Relaxed structures: PtPd2Te3Se3

Films of PtPd2Te3Se3 with (11-20) faces were cut to different thicknesses. Each has the bulk's composition, and bare surfaces. The in-plane lattice was held at the bulk's, and all atoms relaxed.

The (11-20) surface of PtPd2Te3Se3 (P3m1), 3.9 Å film, relaxed in r2SCAN (VASP):
18
Lattice="15.4039 0 0 0 6.793 0 0 0 14.9546" pbc="T T F"
Te 1.201 2.83 5.883
Se 14.255 6.227 5.965
Te 6.688 2.83 6.579
Se 8.762 6.227 6.73
Te 12.29 2.83 7.195
Se 3.167 6.227 7.383
Pd 4.924 1.132 7.477
Pt 10.421 1.132 7.477
Pd 15.313 1.132 7.477
Pd 4.924 4.529 7.477
Pt 10.421 4.529 7.477
Pd 15.313 4.529 7.477
Se 3.167 2.83 7.571
Te 12.29 6.227 7.76
Se 8.762 2.83 8.224
Te 6.688 6.227 8.376
Se 14.255 2.83 8.99
Te 1.201 6.227 9.071

The (11-20) surface of PtPd2Te3Se3 (P3m1), 3.9 Å film, relaxed in PBEsol (VASP):
18
Lattice="14.6456 0 0 0 6.771 0 0 0 14.9546" pbc="T T F"
Te 1.046 2.821 5.805
Se 13.677 6.207 5.901
Te 6.357 2.821 6.555
Se 8.318 6.207 6.677
Te 11.783 2.821 7.238
Se 2.934 6.207 7.404
Pd 4.647 1.129 7.477
Pt 9.91 1.128 7.477
Pd 14.555 1.128 7.477
Pd 4.647 4.514 7.477
Pt 9.91 4.514 7.477
Pd 14.555 4.514 7.477
Se 2.934 2.821 7.551
Te 11.783 6.207 7.717
Se 8.318 2.821 8.278
Te 6.357 6.207 8.4
Se 13.677 2.821 9.054
Te 1.046 6.207 9.15

The (11-20) surface of PtPd2Te3Se3 (P3m1), 5.9 Å film, relaxed in r2SCAN (VASP):
27
Lattice="15.4039 0 0 0 6.793 0 0 0 16.9092" pbc="T T F"
Te 1.404 3.233 6.63
Te 11.659 3.222 6.6
Te 6.545 3.25 6.644
Pd 5.079 1.13 6.748
Se 3.789 5.842 6.668
Se 8.991 5.809 6.656
Se 14.083 5.807 6.662
Pt 10.24 1.093 6.753
Pd 15.344 1.117 6.757
Se 3.449 2.44 8.455
Se 8.723 2.392 8.455
Se 13.751 2.427 8.455
Pt 10.277 4.547 8.455
Pd 15.37 4.537 8.455
Pd 5.089 4.56 8.455
Te 11.89 6.649 8.455
Te 1.583 6.653 8.455
Te 6.662 6.685 8.455
Pd 5.079 1.13 10.162
Pt 10.24 1.093 10.156
Pd 15.344 1.117 10.152
Se 3.789 5.842 10.241
Se 14.083 5.807 10.247
Te 1.404 3.233 10.279
Te 11.659 3.222 10.309
Te 6.545 3.25 10.266
Se 8.991 5.809 10.253

The (11-20) surface of PtPd2Te3Se3 (P3m1), 5.9 Å film, relaxed in PBEsol (VASP):
27
Lattice="14.6456 0 0 0 6.771 0 0 0 16.9092" pbc="T T F"
Te 1.358 3.246 6.609
Te 11.111 3.236 6.586
Te 6.228 3.256 6.608
Se 13.384 5.762 6.644
Pd 4.802 1.123 6.684
Pt 9.712 1.097 6.712
Pd 14.573 1.118 6.689
Se 3.585 5.785 6.663
Se 8.491 5.777 6.656
Se 3.363 2.392 8.455
Se 8.286 2.375 8.455
Se 13.147 2.39 8.455
Pd 4.841 4.534 8.455
Pt 9.753 4.532 8.455
Pd 14.62 4.522 8.455
Te 1.511 6.672 8.455
Te 6.353 6.688 8.455
Te 11.321 6.658 8.455
Pd 4.802 1.123 10.225
Pt 9.712 1.097 10.197
Pd 14.573 1.118 10.22
Se 3.585 5.785 10.247
Te 1.358 3.246 10.301
Te 11.111 3.236 10.323
Te 6.228 3.256 10.301
Se 8.491 5.777 10.253
Se 13.384 5.762 10.265

The (11-20) surface of PtPd2Te3Se3 (P3m1), 7.8 Å film, relaxed in r2SCAN (VASP):
36
Lattice="15.4039 0 0 0 6.793 0 0 0 18.8638" pbc="T T F"
Te 0.872 3.541 6.144
Se 4.247 5.48 6.222
Te 5.997 3.506 6.283
Se 14.552 5.513 6.346
Te 11.563 3.268 6.582
Pd 5.037 1.045 6.673
Pd 15.322 1.133 6.717
Se 8.977 5.813 6.705
Pt 10.185 1.117 6.817
Se 8.901 2.399 8.524
Se 14.028 2.356 8.508
Pd 0.035 4.505 8.526
Pd 5.08 4.562 8.53
Pt 10.266 4.552 8.534
Te 1.522 6.698 8.535
Te 6.598 6.729 8.452
Te 11.752 6.706 8.486
Se 3.702 2.402 8.619
Se 3.702 5.798 10.245
Pd 0.035 1.108 10.338
Pd 5.08 1.166 10.334
Pt 10.266 1.156 10.33
Te 1.522 3.301 10.329
Se 8.901 5.796 10.34
Te 6.598 3.333 10.412
Te 11.752 3.31 10.378
Se 14.028 5.753 10.356
Pt 10.185 4.514 12.046
Pd 15.322 4.53 12.147
Se 8.977 2.416 12.159
Pd 5.037 4.441 12.191
Te 11.563 6.665 12.282
Se 14.552 2.116 12.518
Te 5.997 0.11 12.581
Se 4.247 2.083 12.642
Te 0.872 0.145 12.72

The (11-20) surface of PtPd2Te3Se3 (P3m1), 7.8 Å film, relaxed in PBEsol (VASP):
36
Lattice="14.6456 0 0 0 6.771 0 0 0 18.8638" pbc="T T F"
Te 0.935 3.516 6.222
Te 5.75 3.495 6.316
Se 3.947 5.498 6.304
Se 13.784 5.517 6.381
Te 11.052 3.264 6.604
Pd 4.76 1.067 6.666
Pd 14.581 1.121 6.661
Se 8.52 5.76 6.692
Pt 9.692 1.103 6.789
Se 13.307 2.35 8.478
Se 8.412 2.369 8.529
Pd 0.007 4.511 8.52
Pd 4.818 4.536 8.527
Pt 9.757 4.526 8.541
Te 1.447 6.711 8.519
Te 6.292 6.706 8.455
Te 11.242 6.684 8.492
Se 3.506 2.362 8.579
Pd 0.007 1.126 10.344
Pt 9.757 1.141 10.323
Pd 4.818 1.15 10.337
Te 1.447 3.326 10.345
Se 3.506 5.747 10.285
Se 8.412 5.754 10.335
Te 6.292 3.32 10.409
Te 11.242 3.298 10.371
Se 13.307 5.735 10.386
Pt 9.692 4.488 12.075
Se 8.52 2.374 12.171
Pd 4.76 4.453 12.198
Pd 14.581 4.506 12.203
Te 11.052 6.65 12.26
Te 5.75 0.11 12.547
Se 13.784 2.132 12.483
Te 0.935 0.13 12.641
Se 3.947 2.112 12.56
